Relaxed structures: HfZrTiN3

In HfZrTiN3, every Hf atom was replaced by Mo or Ru. Each began in the structure of HfZrTiN3, and the atoms and the lattice relaxed within its symmetry.

RuZrTiN3 (P3m1), held on the lattice of HfZrTiN3, relaxed in PBEsol (VASP):
{"group": "P3m1", "cell": {"a": 3.136, "c": 7.64}, "sites": [["N", "1a", 0, 0, 0.8065], ["N", "1b", "1/3", "2/3", 0.4848], ["N", "1c", "2/3", "1/3", 0.1726], ["Ru", "1c", "2/3", "1/3", 0.6917], ["Ti", "1a", 0, 0, 0.3477], ["Zr", "1b", "1/3", "2/3", 0.9966]]}
